Relaxed structures: Al3BN2P2

In Al3BN2P2, every Al atom was replaced by Ga or In. Each began in the structure of Al3BN2P2, and the atoms and the lattice relaxed within its symmetry.

Al3BN2P2 (P-4m2), relaxed in PBEsol (our DFT code):
{"group": "P-4m2", "cell": {"a": 3.32, "c": 9.32}, "sites": [["Al", "1b", 0.5, 0.5, 0], ["Al", "2e", 0, 0, 0.214], ["B", "1c", 0.5, 0.5, 0.5], ["N", "2g", 0, 0.5, 0.1053], ["P", "2g", 0, 0.5, 0.6168]]}

Al3BN2P2 (P-4m2), relaxed in BEEF-vdW (VASP):
{"group": "P-4m2", "cell": {"a": 3.337, "c": 9.405}, "sites": [["Al", "1b", 0.5, 0.5, 0], ["Al", "2e", 0, 0, 0.2155], ["B", "1c", 0.5, 0.5, 0.5], ["N", "2g", 0, 0.5, 0.1062], ["P", "2g", 0, 0.5, 0.6171]]}

Ga3BN2P2 (P-4m2), relaxed in PBEsol (our DFT code):
{"group": "P-4m2", "cell": {"a": 3.347, "c": 9.527}, "sites": [["B", "1c", 0.5, 0.5, 0.5], ["Ga", "1b", 0.5, 0.5, 0], ["Ga", "2e", 0, 0, 0.2238], ["N", "2g", 0, 0.5, 0.1107], ["P", "2g", 0, 0.5, 0.6139]]}

Ga3BN2P2 (P-4m2), relaxed in BEEF-vdW (VASP):
{"group": "P-4m2", "cell": {"a": 3.386, "c": 9.678}, "sites": [["B", "1c", 0.5, 0.5, 0.5], ["Ga", "1b", 0.5, 0.5, 0], ["Ga", "2e", 0, 0, 0.2259], ["N", "2g", 0, 0.5, 0.1117], ["P", "2g", 0, 0.5, 0.613]]}

In3BN2P2 (P-4m2), relaxed in r2SCAN (our DFT code):
{"group": "P-4m2", "cell": {"a": 3.553, "c": 10.629}, "sites": [["B", "1c", 0.5, 0.5, 0.5], ["In", "1b", 0.5, 0.5, 0], ["In", "2e", 0, 0, 0.2352], ["N", "2g", 0, 0.5, 0.1172], ["P", "2g", 0, 0.5, 0.5998]]}

In3BN2P2 (P-4m2), relaxed in PBEsol (our DFT code):
{"group": "P-4m2", "cell": {"a": 3.53, "c": 10.63}, "sites": [["B", "1c", 0.5, 0.5, 0.5], ["In", "1b", 0.5, 0.5, 0], ["In", "2e", 0, 0, 0.2355], ["N", "2g", 0, 0.5, 0.1178], ["P", "2g", 0, 0.5, 0.5984]]}

In3BN2P2 (P-4m2), relaxed in BEEF-vdW (VASP):
{"group": "P-4m2", "cell": {"a": 3.584, "c": 10.796}, "sites": [["B", "1c", 0.5, 0.5, 0.5], ["In", "1b", 0.5, 0.5, 0], ["In", "2e", 0, 0, 0.2369], ["N", "2g", 0, 0.5, 0.1184], ["P", "2g", 0, 0.5, 0.5982]]}

Ga3BN2P2 (P-4m2), held on the lattice of Al3BN2P2, relaxed in r2SCAN (our DFT code):
{"group": "P-4m2", "cell": {"a": 3.323, "c": 9.334}, "sites": [["B", "1c", 0.5, 0.5, 0.5], ["Ga", "1b", 0.5, 0.5, 0], ["Ga", "2e", 0, 0, 0.2229], ["N", "2g", 0, 0.5, 0.11], ["P", "2g", 0, 0.5, 0.6149]]}

Ga3BN2P2 (P-4m2), held on the lattice of Al3BN2P2, relaxed in PBEsol (our DFT code):
{"group": "P-4m2", "cell": {"a": 3.32, "c": 9.32}, "sites": [["B", "1c", 0.5, 0.5, 0.5], ["Ga", "1b", 0.5, 0.5, 0], ["Ga", "2e", 0, 0, 0.223], ["N", "2g", 0, 0.5, 0.1102], ["P", "2g", 0, 0.5, 0.614]]}

Ga3BN2P2 (P-4m2), held on the lattice of Al3BN2P2, relaxed in BEEF-vdW (VASP):
{"group": "P-4m2", "cell": {"a": 3.337, "c": 9.405}, "sites": [["B", "1c", 0.5, 0.5, 0.5], ["Ga", "1b", 0.5, 0.5, 0], ["Ga", "2e", 0, 0, 0.225], ["N", "2g", 0, 0.5, 0.1112], ["P", "2g", 0, 0.5, 0.6131]]}
